Relaxed structures: InAl9Sb10

In InAl9Sb10, one Al atom in 18 (site 9 of 9) was replaced by Mg, Ti or Sn. All runs used one cell of 40 atoms, in which the atoms and the lattice relaxed.

InAl9Sb10 (P1), relaxed in r2SCAN (our DFT code):
40
Lattice="-0.5381 -4.3959 7.5972 0.5401 -4.3989 -7.5988 17.9492 2.1946 0.0064" pbc="T T T"
Al 18.456 -2.204 -7.576
Sb 12.05 -2.203 -5.5
Al 14.711 -2.203 -5.314
Sb 4.881 -4.399 -4.837
Al 7.542 -4.4 -4.569
Sb 15.5 -4.401 -3.998
Sb 8.312 -2.201 -3.227
Al 10.989 -2.202 -3.032
Sb 0.937 -4.398 -2.479
In 3.741 -4.399 -2.286
Sb 11.794 -4.401 -1.711
Sb 11.793 -0.003 -1.71
Al 14.467 -4.401 -1.517
Al 14.466 -0.004 -1.516
Sb 4.646 -6.598 -0.849
Sb 4.645 -2.201 -0.849
Al 7.301 -6.597 -0.739
Al 7.3 -2.2 -0.738
Sb 15.246 -6.6 -0.177
Sb 15.245 -2.202 -0.177
Al 17.917 -2.203 0.022
Sb 8.092 -4.399 0.576
Sb 8.091 -0.001 0.577
Al 10.75 -4.4 0.764
Al 10.749 -0.003 0.764
Sb 0.8 -6.596 1.327
Sb 0.799 -2.198 1.328
Al 3.484 -6.597 1.523
Al 3.483 -2.199 1.524
Sb 11.511 -2.201 2.098
Al 14.172 -2.201 2.284
Sb 4.342 -4.398 2.761
Al 7.003 -4.398 3.029
Sb 14.961 -4.4 3.6
Al 17.626 -4.401 3.78
Al 17.625 -0.004 3.781
Sb 7.773 -2.199 4.371
Al 10.45 -2.2 4.566
Sb 0.398 -4.397 5.119
In 3.202 -4.398 5.312

InAl9Sb10 (P1), relaxed in PBEsol (our DFT code):
40
Lattice="-0.5298 -4.3796 7.5713 0.5307 -4.3807 -7.5719 17.8929 2.1883 0.023" pbc="T T T"
Al 18.39 -2.192 -7.532
Sb 12.006 -2.192 -5.469
Al 14.658 -2.191 -5.281
Sb 4.859 -4.381 -4.814
Al 7.513 -4.381 -4.547
Sb 15.449 -4.381 -3.97
Sb 8.282 -2.191 -3.208
Al 10.949 -2.192 -3.011
Sb 0.935 -4.381 -2.469
In 3.726 -4.382 -2.274
Sb 11.756 -4.382 -1.694
Sb 11.755 -0.001 -1.694
Al 14.421 -4.382 -1.498
Al 14.421 -0.001 -1.498
Sb 4.627 -6.572 -0.843
Sb 4.627 -2.191 -0.843
Al 7.275 -6.57 -0.73
Al 7.274 -2.19 -0.729
Sb 15.196 -6.572 -0.161
Sb 15.196 -2.191 -0.161
Al 17.86 -2.192 0.04
Sb 8.066 -4.38 0.581
Sb 8.065 0 0.581
Al 10.717 -4.382 0.771
Al 10.717 -0.001 0.771
Sb 0.798 -6.57 1.324
Sb 0.797 -2.19 1.324
Al 3.47 -6.571 1.523
Al 3.469 -2.19 1.524
Sb 11.475 -2.192 2.102
Al 14.128 -2.191 2.291
Sb 4.329 -4.38 2.757
Al 6.983 -4.38 3.025
Sb 14.919 -4.381 3.602
Al 17.576 -4.382 3.785
Al 17.576 -0.002 3.785
Sb 7.751 -2.19 4.363
Al 10.419 -2.191 4.561
Sb 0.405 -4.38 5.103
In 3.196 -4.381 5.298

InAl9Sb10 (P1), relaxed in HSE06 (our DFT code):
40
Lattice="-0.5415 -4.3907 7.5861 0.5375 -4.3856 -7.5834 17.9601 2.2023 0.005" pbc="T T T"
Al 18.463 -2.183 -7.561
Sb 12.057 -2.187 -5.489
Al 14.716 -2.186 -5.305
Sb 4.883 -4.385 -4.827
Al 7.541 -4.384 -4.558
Sb 15.507 -4.38 -3.988
Sb 8.317 -2.189 -3.22
Al 10.991 -2.188 -3.027
Sb 0.936 -4.387 -2.472
In 3.739 -4.386 -2.281
Sb 11.798 -4.382 -1.706
Sb 11.8 0.006 -1.707
Al 14.469 -4.381 -1.512
Al 14.471 0.007 -1.514
Sb 4.646 -6.58 -0.844
Sb 4.648 -2.192 -0.845
Al 7.298 -6.579 -0.735
Al 7.3 -2.191 -0.736
Sb 15.251 -6.575 -0.174
Sb 15.253 -2.187 -0.176
Al 17.923 -2.186 0.023
Sb 8.095 -4.384 0.578
Sb 8.097 0.004 0.577
Al 10.751 -4.384 0.763
Al 10.753 0.005 0.762
Sb 0.798 -6.582 1.328
Sb 0.8 -2.194 1.326
Al 3.478 -6.581 1.523
Al 3.48 -2.193 1.522
Sb 11.518 -2.189 2.096
Al 14.176 -2.188 2.28
Sb 4.343 -4.387 2.758
Al 7.002 -4.386 3.026
Sb 14.968 -4.382 3.596
Al 17.63 -4.381 3.774
Al 17.632 0.007 3.773
Sb 7.777 -2.192 4.365
Al 10.451 -2.191 4.558
Sb 0.396 -4.389 5.112
In 3.199 -4.388 5.304

InAl9Sb10 (P1), relaxed in rev-vdW-DF2 (CP2K):
40
Lattice="-0.5468 -4.4325 7.6698 0.544 -4.4324 -7.6699 18.1307 2.2219 0.0039" pbc="T T T"
Al 18.637 -2.21 -7.646
Sb 12.169 -2.213 -5.551
Al 14.853 -2.212 -5.366
Sb 4.936 -4.431 -4.888
Al 7.621 -4.43 -4.613
Sb 15.651 -4.428 -4.038
Sb 8.397 -2.214 -3.256
Al 11.097 -2.213 -3.062
Sb 0.934 -4.433 -2.501
In 3.77 -4.429 -2.312
Sb 11.912 -4.43 -1.726
Sb 11.914 0.003 -1.726
Al 14.61 -4.428 -1.532
Al 14.611 0.004 -1.532
Sb 4.696 -6.645 -0.853
Sb 4.697 -2.213 -0.853
Al 7.377 -6.646 -0.744
Al 7.379 -2.213 -0.744
Sb 15.393 -6.645 -0.175
Sb 15.394 -2.212 -0.175
Al 18.091 -2.21 0.024
Sb 8.178 -4.43 0.584
Sb 8.179 0.003 0.584
Al 10.859 -4.43 0.77
Al 10.86 0.003 0.77
Sb 0.805 -6.648 1.34
Sb 0.807 -2.216 1.34
Al 3.511 -6.647 1.536
Al 3.513 -2.215 1.536
Sb 11.623 -2.213 2.119
Al 14.308 -2.212 2.303
Sb 4.39 -4.431 2.781
Al 7.076 -4.43 3.057
Sb 15.106 -4.428 3.631
Al 17.794 -4.427 3.808
Al 17.796 0.005 3.808
Sb 7.851 -2.214 4.414
Al 10.552 -2.213 4.608
Sb 0.389 -4.433 5.169
In 3.225 -4.429 5.358

Mg substituting for Al (site 9 of 9) in InAl9Sb10 (P1), 1 in 18, relaxed in r2SCAN (our DFT code):
40
Lattice="-0.5376 -4.3864 7.6328 0.5378 -4.3906 -7.6353 18.0234 2.1938 0.0152" pbc="T T T"
Al 18.529 -2.196 -7.601
Sb 12.167 -2.194 -5.518
Al 14.809 -2.192 -5.334
Sb 4.909 -4.396 -4.846
Al 7.602 -4.365 -4.61
Sb 15.536 -4.397 -4.001
Sb 8.395 -2.195 -3.303
Al 11.044 -2.193 -3.078
Sb 0.911 -4.401 -2.487
In 3.717 -4.382 -2.305
Sb 11.829 -4.387 -1.713
Sb 11.84 -0.003 -1.714
Al 14.504 -4.39 -1.515
Al 14.519 0.001 -1.519
Sb 4.68 -6.583 -0.849
Sb 4.574 -2.2 -0.819
Mg 7.321 -2.192 -0.777
Al 7.357 -6.583 -0.736
Sb 15.317 -6.582 -0.175
Sb 15.299 -2.196 -0.165
Al 17.978 -2.196 0.037
Sb 8.161 -4.429 0.607
Sb 8.166 0.042 0.609
Al 10.8 -4.411 0.78
Al 10.807 0.024 0.779
Sb 0.81 -6.582 1.34
Sb 0.761 -2.195 1.362
Al 3.506 -6.582 1.536
Al 3.444 -2.194 1.546
Sb 11.552 -2.195 2.11
Al 14.216 -2.197 2.299
Sb 4.374 -4.383 2.787
Al 7.065 -4.412 3.024
Sb 15.033 -4.38 3.63
Al 17.702 -4.384 3.809
Al 17.655 -0.003 3.816
Sb 7.802 -2.194 4.383
Al 10.488 -2.194 4.585
Sb 0.389 -4.377 5.147
In 3.193 -4.397 5.331

Mg substituting for Al (site 9 of 9) in InAl9Sb10 (P1), 1 in 18, relaxed in PBEsol (our DFT code):
40
Lattice="-0.538 -4.3713 7.6072 0.539 -4.3757 -7.6097 17.9501 2.1845 0.008" pbc="T T T"
Al 18.459 -2.189 -7.584
Sb 12.126 -2.187 -5.504
Al 14.763 -2.184 -5.321
Sb 4.892 -4.38 -4.828
Al 7.574 -4.351 -4.602
Sb 15.469 -4.385 -3.992
Sb 8.362 -2.188 -3.294
Al 11.004 -2.187 -3.072
Sb 0.907 -4.388 -2.478
In 3.7 -4.37 -2.3
Sb 11.78 -4.374 -1.711
Sb 11.793 -0.003 -1.713
Al 14.446 -4.376 -1.516
Al 14.464 -0.001 -1.521
Sb 4.66 -6.561 -0.85
Sb 4.557 -2.195 -0.815
Mg 7.293 -2.184 -0.782
Al 7.328 -6.561 -0.739
Sb 15.255 -6.56 -0.182
Sb 15.232 -2.191 -0.17
Al 17.903 -2.192 0.03
Sb 8.127 -4.409 0.597
Sb 8.134 0.038 0.6
Al 10.758 -4.397 0.771
Al 10.768 0.023 0.771
Sb 0.805 -6.559 1.335
Sb 0.749 -2.188 1.361
Al 3.49 -6.56 1.53
Al 3.423 -2.188 1.547
Sb 11.5 -2.189 2.099
Al 14.156 -2.191 2.285
Sb 4.357 -4.37 2.779
Al 7.036 -4.397 3.007
Sb 14.973 -4.363 3.613
Al 17.634 -4.37 3.789
Al 17.579 -0.007 3.799
Sb 7.772 -2.186 4.364
Al 10.444 -2.187 4.565
Sb 0.39 -4.361 5.131
In 3.18 -4.383 5.312

Mg substituting for Al (site 9 of 9) in InAl9Sb10 (P1), 1 in 18, relaxed in SCAN+rVV10 (VASP):
40
Lattice="-0.5324 -4.3711 7.6062 0.5382 -4.3745 -7.6078 17.9558 2.1743 0.0158" pbc="T T T"
Al 18.47 -2.201 -7.576
Sb 12.121 -2.193 -5.504
Al 14.755 -2.182 -5.323
Sb 4.893 -4.386 -4.808
Al 7.578 -4.352 -4.593
Sb 15.473 -4.384 -3.993
Sb 8.37 -2.192 -3.287
Al 11.013 -2.195 -3.068
Sb 0.899 -4.386 -2.482
In 3.683 -4.392 -2.289
Sb 11.793 -4.379 -1.706
Sb 11.8 -0.01 -1.708
Al 14.461 -4.375 -1.511
Al 14.472 0 -1.52
Sb 4.662 -6.567 -0.838
Sb 4.551 -2.219 -0.813
Mg 7.288 -2.192 -0.781
Al 7.331 -6.563 -0.735
Sb 15.272 -6.559 -0.179
Sb 15.246 -2.189 -0.168
Al 17.917 -2.199 0.039
Sb 8.127 -4.412 0.599
Sb 8.125 0.029 0.6
Al 10.76 -4.403 0.771
Al 10.762 0.014 0.773
Sb 0.818 -6.558 1.333
Sb 0.757 -2.188 1.363
Al 3.502 -6.563 1.55
Al 3.428 -2.189 1.555
Sb 11.502 -2.197 2.1
Al 14.159 -2.194 2.283
Sb 4.366 -4.367 2.793
Al 7.048 -4.402 3.014
Sb 14.988 -4.364 3.613
Al 17.65 -4.372 3.794
Al 17.583 -0.023 3.804
Sb 7.773 -2.189 4.366
Al 10.449 -2.193 4.57
Sb 0.413 -4.36 5.131
In 3.202 -4.394 5.326

Mg substituting for Al (site 9 of 9) in InAl9Sb10 (P1), 1 in 18, relaxed in r2SCAN+D3(BJ)-ATM (our DFT code):
40
Lattice="-0.5401 -4.3679 7.6013 0.5364 -4.3649 -7.5999 17.9402 2.1906 0.0068" pbc="T T T"
Al 18.444 -2.172 -7.573
Sb 12.11 -2.175 -5.497
Al 14.745 -2.172 -5.314
Sb 4.89 -4.369 -4.826
Al 7.569 -4.338 -4.594
Sb 15.46 -4.367 -3.99
Sb 8.356 -2.179 -3.288
Al 10.993 -2.176 -3.065
Sb 0.904 -4.379 -2.474
In 3.697 -4.359 -2.296
Sb 11.773 -4.36 -1.709
Sb 11.787 0.005 -1.711
Al 14.435 -4.361 -1.514
Al 14.452 0.008 -1.519
Sb 4.658 -6.547 -0.843
Sb 4.555 -2.186 -0.814
Mg 7.288 -2.178 -0.777
Al 7.322 -6.546 -0.733
Sb 15.24 -6.541 -0.176
Sb 15.223 -2.178 -0.167
Al 17.892 -2.178 0.03
Sb 8.121 -4.401 0.602
Sb 8.13 0.043 0.602
Al 10.746 -4.382 0.772
Al 10.758 0.026 0.769
Sb 0.801 -6.548 1.336
Sb 0.752 -2.185 1.359
Al 3.482 -6.548 1.531
Al 3.423 -2.184 1.542
Sb 11.495 -2.18 2.098
Al 14.145 -2.18 2.285
Sb 4.355 -4.361 2.774
Al 7.03 -4.388 3.007
Sb 14.958 -4.351 3.608
Al 17.617 -4.357 3.786
Al 17.569 0.003 3.793
Sb 7.769 -2.18 4.362
Al 10.439 -2.181 4.562
Sb 0.383 -4.355 5.127
In 3.175 -4.376 5.307

Mg substituting for Al (site 9 of 9) in InAl9Sb10 (P1), 1 in 18, relaxed in HSE06 (our DFT code):
40
Lattice="-0.5421 -4.384 7.5892 0.5401 -4.3882 -7.5918 18.0713 2.1972 0.0104" pbc="T T T"
Al 18.572 -2.19 -7.564
Sb 12.204 -2.189 -5.495
Al 14.843 -2.186 -5.308
Sb 4.925 -4.395 -4.822
Al 7.61 -4.372 -4.585
Sb 15.582 -4.392 -3.983
Sb 8.438 -2.191 -3.297
Al 11.083 -2.191 -3.063
Sb 0.919 -4.396 -2.475
In 3.716 -4.38 -2.286
Sb 11.865 -4.382 -1.706
Sb 11.878 -0.001 -1.708
Al 14.54 -4.382 -1.508
Al 14.56 0.003 -1.512
Sb 4.696 -6.577 -0.848
Sb 4.59 -2.195 -0.819
Mg 7.332 -2.19 -0.766
Al 7.369 -6.577 -0.719
Sb 15.358 -6.574 -0.181
Sb 15.341 -2.193 -0.172
Al 18.016 -2.189 0.032
Sb 8.194 -4.428 0.599
Sb 8.2 0.048 0.6
Al 10.827 -4.408 0.774
Al 10.836 0.029 0.776
Sb 0.805 -6.579 1.331
Sb 0.76 -2.194 1.351
Al 3.499 -6.577 1.523
Al 3.434 -2.192 1.532
Sb 11.589 -2.192 2.09
Al 14.251 -2.193 2.28
Sb 4.386 -4.377 2.767
Al 7.069 -4.397 3.004
Sb 15.076 -4.375 3.604
Al 17.74 -4.375 3.785
Al 17.695 0 3.79
Sb 7.829 -2.191 4.364
Al 10.514 -2.189 4.559
Sb 0.397 -4.375 5.116
In 3.188 -4.39 5.305

Ti substituting for Al (site 9 of 9) in InAl9Sb10 (P1), 1 in 18, spin-polarized, relaxed in r2SCAN (our DFT code):
40
Lattice="-0.5506 -4.3983 7.6017 0.5584 -4.4105 -7.6082 17.9916 2.1862 -0.0259" pbc="T T T"
Al 18.519 -2.217 -7.606
Sb 12.124 -2.241 -5.551
Al 14.78 -2.223 -5.354
Sb 4.905 -4.402 -4.832
Al 7.584 -4.42 -4.616
Sb 15.542 -4.421 -4.024
Al 18.202 -4.411 -3.834
Sb 8.385 -2.224 -3.311
Al 11.054 -2.224 -3.091
Sb 0.944 -4.395 -2.467
In 3.754 -4.389 -2.281
Sb 11.832 -4.425 -1.745
Sb 11.831 -0.021 -1.749
Al 14.502 -4.419 -1.544
Al 14.505 -0.014 -1.547
Sb 4.668 -6.595 -0.851
Al 7.335 -6.62 -0.76
Sb 4.591 -2.168 -0.801
Ti 7.29 -2.23 -0.802
Sb 15.297 -6.622 -0.214
Sb 15.283 -2.217 -0.204
Al 17.957 -2.212 0.003
Sb 8.109 -0.005 0.546
Sb 8.14 -4.442 0.552
Al 10.796 -4.435 0.738
Al 10.778 -0.025 0.727
Sb 0.807 -6.601 1.334
Sb 0.769 -2.197 1.355
Al 3.495 -6.602 1.523
Al 3.443 -2.195 1.569
Sb 11.541 -2.224 2.07
Al 14.202 -2.212 2.258
Sb 4.35 -4.405 2.768
Al 7.025 -4.409 2.996
Sb 14.997 -4.416 3.572
Al 17.664 -4.409 3.755
Sb 7.787 -2.212 4.348
Al 10.468 -2.215 4.538
Sb 0.38 -4.392 5.13
In 3.183 -4.375 5.313

Ti substituting for Al (site 9 of 9) in InAl9Sb10 (P1), 1 in 18, spin-polarized, relaxed in PBEsol (our DFT code):
40
Lattice="-0.5449 -4.3859 7.5771 0.551 -4.3854 -7.5764 17.8976 2.1804 -0.0189" pbc="T T T"
Al 18.415 -2.203 -7.57
Sb 12.046 -2.205 -5.505
Al 14.699 -2.202 -5.319
Sb 4.881 -4.384 -4.821
Al 7.546 -4.391 -4.59
Sb 15.456 -4.397 -3.999
Al 18.109 -4.398 -3.814
Sb 8.318 -2.197 -3.262
Al 10.984 -2.201 -3.052
Sb 0.931 -4.385 -2.461
In 3.725 -4.401 -2.283
Sb 11.762 -4.396 -1.725
Sb 11.765 -0.006 -1.729
Al 14.425 -4.395 -1.528
Al 14.43 -0.011 -1.533
Sb 4.647 -6.582 -0.839
Sb 4.581 -2.2 -0.813
Ti 7.242 -2.195 -0.789
Al 7.302 -6.582 -0.747
Sb 15.209 -6.588 -0.199
Sb 15.196 -2.203 -0.195
Al 17.859 -2.208 0.009
Sb 8.086 -4.377 0.543
Sb 8.085 -0.016 0.542
Al 10.737 -4.401 0.747
Al 10.737 -0.007 0.742
Sb 0.799 -6.578 1.331
Sb 0.766 -2.194 1.343
Al 3.471 -6.58 1.523
Al 3.428 -2.196 1.557
Sb 11.475 -2.203 2.078
Al 14.129 -2.203 2.259
Sb 4.333 -4.392 2.757
Al 6.997 -4.388 2.989
Sb 14.922 -4.393 3.574
Al 17.578 -4.398 3.749
Sb 7.746 -2.196 4.339
Al 10.41 -2.201 4.534
Sb 0.389 -4.386 5.114
In 3.182 -4.381 5.296

Ti substituting for Al (site 9 of 9) in InAl9Sb10 (P1), 1 in 18, spin-polarized, relaxed in SCAN+rVV10 (VASP):
40
Lattice="-0.5445 -4.3823 7.5776 0.5636 -4.4016 -7.5874 17.9332 2.1568 -0.0279" pbc="T T T"
Al 18.465 -2.245 -7.592
Sb 12.092 -2.262 -5.539
Al 14.744 -2.242 -5.345
Sb 4.886 -4.391 -4.814
Al 7.557 -4.426 -4.609
Sb 15.509 -4.43 -4.015
Al 18.164 -4.426 -3.819
Sb 8.356 -2.239 -3.303
Al 11.022 -2.243 -3.088
Sb 0.963 -4.382 -2.46
In 3.758 -4.343 -2.271
Sb 11.791 -0.044 -1.751
Sb 11.798 -4.437 -1.745
Al 14.46 -0.038 -1.551
Al 14.463 -4.43 -1.547
Sb 4.662 -6.544 -0.852
Al 7.32 -6.616 -0.761
Ti 7.269 -2.241 -0.801
Sb 4.577 -2.132 -0.794
Sb 15.256 -6.627 -0.225
Sb 15.236 -2.233 -0.213
Al 17.904 -2.235 -0.005
Sb 8.08 -0.025 0.54
Sb 8.121 -4.443 0.555
Al 10.771 -4.445 0.733
Al 10.746 -0.048 0.719
Sb 0.811 -6.587 1.323
Sb 0.757 -2.196 1.351
Al 3.489 -6.583 1.516
Al 3.418 -2.189 1.57
Sb 11.511 -2.238 2.061
Al 14.172 -2.224 2.247
Sb 4.329 -4.391 2.767
Al 6.993 -4.414 2.989
Sb 14.964 -4.423 3.554
Al 17.626 -4.418 3.74
Sb 7.755 -2.221 4.329
Al 10.429 -2.228 4.518
Sb 0.406 -4.379 5.115
In 3.195 -4.328 5.307

Ti substituting for Al (site 9 of 9) in InAl9Sb10 (P1), 1 in 18, spin-polarized, relaxed in HSE06 (our DFT code):
40
Lattice="-0.5518 -4.3948 7.592 0.5642 -4.4023 -7.5955 17.9986 2.1741 -0.0342" pbc="T T T"
Al 18.531 -2.223 -7.604
Sb 12.137 -2.237 -5.549
Al 14.791 -2.227 -5.352
Sb 4.91 -4.394 -4.818
Al 7.586 -4.421 -4.609
Sb 15.553 -4.424 -4.023
Al 18.212 -4.415 -3.833
Sb 8.401 -2.227 -3.32
Al 11.067 -2.227 -3.093
Sb 0.952 -4.389 -2.463
In 3.759 -4.382 -2.273
Sb 11.839 -4.423 -1.746
Sb 11.836 -0.026 -1.75
Al 14.513 -0.024 -1.55
Al 14.513 -4.422 -1.546
Sb 4.67 -6.586 -0.851
Al 7.334 -6.616 -0.765
Sb 4.583 -2.163 -0.799
Ti 7.301 -2.229 -0.804
Sb 15.308 -6.62 -0.218
Sb 15.29 -2.222 -0.208
Al 17.964 -2.22 -0.006
Sb 8.113 0.003 0.549
Sb 8.149 -4.451 0.551
Al 10.804 -4.435 0.732
Al 10.783 -0.028 0.722
Sb 0.809 -6.593 1.335
Sb 0.769 -2.194 1.357
Al 3.498 -6.597 1.521
Al 3.443 -2.194 1.571
Sb 11.543 -2.225 2.06
Al 14.208 -2.22 2.248
Sb 4.353 -4.402 2.765
Al 7.028 -4.411 2.987
Sb 15.004 -4.418 3.562
Al 17.671 -4.415 3.744
Sb 7.793 -2.215 4.338
Al 10.474 -2.22 4.526
Sb 0.387 -4.387 5.122
In 3.185 -4.371 5.304

Sn substituting for Al (site 9 of 9) in InAl9Sb10 (P1), 1 in 18, relaxed in r2SCAN (our DFT code):
40
Lattice="-0.5503 -4.437 7.6371 0.5481 -4.3977 -7.6146 18.0262 2.2131 -0.0181" pbc="T T T"
Al 18.545 -2.182 -7.614
Sb 12.185 -2.207 -5.537
Al 14.836 -2.198 -5.348
Sb 4.895 -4.384 -4.84
Al 7.564 -4.401 -4.61
Sb 15.556 -4.408 -4.008
Sb 8.434 -2.155 -3.446
Al 11.088 -2.188 -3.086
Sb 0.909 -4.419 -2.472
In 3.719 -4.413 -2.294
Sb 11.83 -4.397 -1.717
Sb 11.853 0.014 -1.738
Al 14.515 -4.406 -1.522
Al 14.538 0.012 -1.541
Sb 4.657 -6.598 -0.831
Sn 7.375 -2.334 -0.775
Sb 4.52 -2.18 -0.847
Al 7.312 -6.651 -0.739
Sb 15.323 -6.613 -0.189
Sb 15.299 -2.199 -0.186
Al 17.979 -2.207 0.019
Sb 8.16 0.059 0.59
Sb 8.189 -4.628 0.744
Al 10.841 -4.445 0.79
Al 10.823 0.002 0.75
Sb 0.796 -6.624 1.355
Sb 0.761 -2.21 1.356
Al 3.486 -6.617 1.547
Al 3.444 -2.19 1.563
Sb 11.553 -2.211 2.099
Al 14.225 -2.214 2.284
Sb 4.334 -4.401 2.778
Al 6.988 -4.366 3.08
Sb 15.03 -4.416 3.608
Al 17.697 -4.424 3.794
Al 17.663 -0.017 3.79
Sb 7.804 -2.175 4.394
Al 10.491 -2.212 4.577
Sb 0.381 -4.426 5.153
In 3.182 -4.387 5.331

Sn substituting for Al (site 9 of 9) in InAl9Sb10 (P1), 1 in 18, relaxed in PBEsol (our DFT code):
40
Lattice="-0.547 -4.4222 7.6343 0.5527 -4.3651 -7.6008 17.9381 2.1852 -0.0286" pbc="T T T"
Al 18.459 -2.18 -7.619
Sb 12.126 -2.206 -5.535
Al 14.773 -2.198 -5.348
Sb 4.869 -4.353 -4.822
Al 7.527 -4.39 -4.622
Sb 15.492 -4.389 -3.993
Sb 8.397 -2.13 -3.487
Al 11.041 -2.185 -3.091
Sb 0.911 -4.388 -2.462
In 3.706 -4.38 -2.28
Sb 11.773 -4.377 -1.711
Sb 11.795 0.006 -1.741
Al 14.471 -0.005 -1.551
Al 14.451 -4.39 -1.519
Sb 4.639 -6.551 -0.815
Sn 7.361 -2.379 -0.826
Sb 4.528 -2.162 -0.837
Al 7.282 -6.634 -0.714
Sb 15.249 -6.589 -0.191
Sb 15.225 -2.196 -0.183
Al 17.893 -2.214 0.009
Sb 8.109 -0.005 0.566
Al 10.769 -0.021 0.738
Sb 8.152 -4.606 0.776
Al 10.805 -4.429 0.794
Sb 0.758 -2.197 1.35
Sb 0.789 -6.59 1.36
Al 3.464 -6.593 1.551
Al 3.429 -2.18 1.563
Sb 11.501 -2.207 2.105
Al 14.164 -2.214 2.283
Sb 4.3 -4.381 2.782
Al 6.934 -4.309 3.095
Sb 14.958 -4.41 3.604
Al 17.616 -4.422 3.784
Al 17.591 -0.039 3.776
Sb 7.768 -2.149 4.416
Al 10.445 -2.218 4.572
Sb 0.391 -4.412 5.154
In 3.18 -4.367 5.337

Sn substituting for Al (site 9 of 9) in InAl9Sb10 (P1), 1 in 18, relaxed in r2SCAN+D3(BJ)-ATM (our DFT code):
40
Lattice="-0.5546 -4.4176 7.6041 0.552 -4.3776 -7.5812 17.9383 2.204 -0.0342" pbc="T T T"
Al 18.461 -2.172 -7.596
Sb 12.128 -2.198 -5.525
Al 14.766 -2.188 -5.339
Sb 4.874 -4.362 -4.821
Al 7.531 -4.382 -4.599
Sb 15.486 -4.386 -4.002
Sb 8.395 -2.141 -3.451
Al 11.035 -2.178 -3.084
Sb 0.905 -4.398 -2.461
In 3.702 -4.392 -2.286
Sb 11.773 -4.375 -1.719
Sb 11.795 0.013 -1.741
Al 14.446 -4.386 -1.527
Al 14.468 0.012 -1.549
Sb 4.634 -6.567 -0.828
Sn 7.347 -2.332 -0.791
Sb 4.506 -2.168 -0.844
Al 7.275 -6.624 -0.738
Sb 15.248 -6.583 -0.201
Sb 15.224 -2.188 -0.197
Al 17.891 -2.196 0.002
Sb 8.117 0.048 0.576
Sb 8.148 -4.608 0.742
Al 10.77 -0.001 0.735
Al 10.79 -4.422 0.777
Sb 0.789 -6.594 1.35
Sb 0.757 -2.2 1.35
Al 3.465 -6.588 1.538
Al 3.426 -2.178 1.554
Sb 11.494 -2.201 2.081
Al 14.153 -2.203 2.263
Sb 4.307 -4.38 2.764
Al 6.947 -4.338 3.065
Sb 14.953 -4.397 3.579
Al 17.608 -4.404 3.761
Al 17.578 -0.015 3.757
Sb 7.76 -2.161 4.373
Al 10.437 -2.202 4.546
Sb 0.374 -4.408 5.131
In 3.164 -4.367 5.306

Sn substituting for Al (site 9 of 9) in InAl9Sb10 (P1), 1 in 18, relaxed in HSE06 (our DFT code):
40
Lattice="-0.5498 -4.409 7.6238 0.5517 -4.3929 -7.6144 18.0307 2.1964 -0.0181" pbc="T T T"
Al 18.553 -2.192 -7.619
Sb 12.2 -2.21 -5.54
Al 14.844 -2.206 -5.35
Sb 4.893 -4.383 -4.837
Al 7.566 -4.403 -4.611
Sb 15.563 -4.41 -4.007
Sb 8.452 -2.165 -3.486
Al 11.096 -2.193 -3.097
Sb 0.922 -4.401 -2.479
In 3.725 -4.405 -2.292
Sb 11.837 -4.392 -1.721
Sb 11.848 0.003 -1.735
Al 14.52 -4.401 -1.528
Al 14.538 0.001 -1.543
Sb 4.659 -6.587 -0.838
Sn 7.387 -2.296 -0.808
Sb 4.526 -2.185 -0.839
Al 7.316 -6.623 -0.736
Sb 15.332 -6.6 -0.2
Sb 15.307 -2.199 -0.19
Al 17.988 -2.2 0.007
Sb 8.163 0.06 0.613
Sb 8.186 -4.587 0.719
Al 10.838 -4.43 0.778
Al 10.825 0 0.754
Sb 0.795 -6.595 1.343
Sb 0.761 -2.196 1.353
Al 3.485 -6.596 1.535
Al 3.443 -2.189 1.56
Sb 11.561 -2.209 2.094
Al 14.23 -2.212 2.278
Sb 4.333 -4.391 2.779
Al 6.991 -4.348 3.053
Sb 15.038 -4.406 3.6
Al 17.704 -4.405 3.78
Al 17.667 -0.011 3.781
Sb 7.803 -2.178 4.398
Al 10.493 -2.202 4.567
Sb 0.387 -4.397 5.138
In 3.184 -4.374 5.326

Sn substituting for Al (site 9 of 9) in InAl9Sb10 (P1), 1 in 18, relaxed in rev-vdW-DF2 (CP2K):
40
Lattice="-0.5513 -4.4822 7.7499 0.557 -4.4297 -7.7191 18.2067 2.2163 -0.0188" pbc="T T T"
Al 18.73 -2.212 -7.728
Sb 12.303 -2.238 -5.612
Al 14.981 -2.23 -5.424
Sb 4.948 -4.416 -4.899
Al 7.644 -4.453 -4.68
Sb 15.713 -4.454 -4.05
Sb 8.531 -2.169 -3.522
Al 11.215 -2.216 -3.125
Sb 0.915 -4.452 -2.506
In 3.752 -4.453 -2.32
Sb 11.976 0.006 -1.758
Sb 11.954 -4.445 -1.73
Al 14.69 -0.005 -1.562
Al 14.668 -4.453 -1.531
Sb 4.555 -2.19 -0.85
Sb 4.715 -6.649 -0.823
Sn 7.44 -2.385 -0.831
Al 7.396 -6.73 -0.727
Sb 15.478 -6.685 -0.182
Sb 15.457 -2.228 -0.176
Al 18.162 -2.241 0.017
Sb 8.245 0.01 0.596
Sb 8.278 -4.657 0.77
Al 10.969 -4.493 0.81
Al 10.943 -0.023 0.759
Sb 0.806 -6.682 1.377
Sb 0.774 -2.226 1.373
Al 3.521 -6.685 1.574
Al 3.483 -2.21 1.595
Sb 11.677 -2.243 2.143
Al 14.375 -2.249 2.324
Sb 4.377 -4.445 2.82
Al 7.054 -4.388 3.132
Sb 15.182 -4.474 3.666
Al 17.877 -4.484 3.844
Al 17.841 -0.034 3.838
Sb 7.893 -2.195 4.478
Al 10.611 -2.249 4.651
Sb 0.385 -4.47 5.224
In 3.22 -4.415 5.408
